Computed properties of MgZrAu (P4/nmm)

This crystal was built from MgZrAg (P4/nmm) by replacing Ag by Au.

Structure relaxed by r2SCAN in our DFT code. Relaxed separately: the hybrid HSE06 (our DFT code), PBEsol (our DFT code) and the machine-learned potential PET-OMat-S.

Computing times, on virtual CPUs of a shared AMD EPYC server
Method | k-points | One run
r2SCAN (our DFT code) | 12×12×4 | 52 s on 1 CPU
r2SCAN (VASP) | 12×12×4 | not given
PBEsol (our DFT code) | 12×12×4 | 25 s on 1 CPU
mTASK (VASP) | 12×12×4 | not given
TPSS (VASP) | 12×12×4 | not given
HISS (our DFT code) | 10×10×3 | 36 s on 4 CPUs
HSE06 (our DFT code) | 10×10×3 | 38 s on 4 CPUs
PET-OMat-S | n/a | under 1 s on 1 CPU
One run is the wall time to compute the 6-atom cell from scratch, at fixed geometry with those k-points, plus any analysis of its bands, orbitals and charges, which differs between methods.

HSE06 tends to make a metal's bands too wide and its moments too large, so a GGA is often nearer to measurement. The density of states is a broadened average over interpolated bands, and can be 20% or more from the value at the Fermi level itself.

Tetragonal, P4/nmm (No. 129, origin choice 1), with a = 3.343 Å, c = 10.813 Å
Mg 2c (1/2, 0, 0.0972)
Zr 2c (1/2, 0, 0.4042)
Au 2c (0, 1/2, 0.2398)

At 0 K, PBEsol finds no imaginary vibration at the zone centre.

Property | Method and value
Formation energy (eV/atom) | r2SCAN gives −0.480, HSE06 gives −0.468, PBEsol gives −0.459, PET-OMat-S gives −0.445
Volume per atom (Å³) | r2SCAN gives 20.14, HSE06 gives 20.26, PBEsol gives 19.76, PET-OMat-S gives 20.57
Bulk modulus (GPa) | r2SCAN gives 76, HSE06 gives 74, PBEsol gives 75, PET-OMat-S gives 65
Density of states at E_F (states/eV per atom) | r2SCAN gives 0.33, HSE06 gives 0.26, PBEsol gives 0.35
Shear modulus (GPa) | r2SCAN gives 41, HSE06 gives 50, PBEsol gives 41, PET-OMat-S gives 30
Debye temperature from elasticity (K) | r2SCAN gives 267, HSE06 gives 294, PBEsol gives 264, PET-OMat-S gives 229
Highest phonon at Γ (cm⁻¹) | HSE06 gives 257, PBEsol gives 260, PET-OMat-S gives 233

It has no band gap in r2SCAN. It has none in HISS or HSE06 either.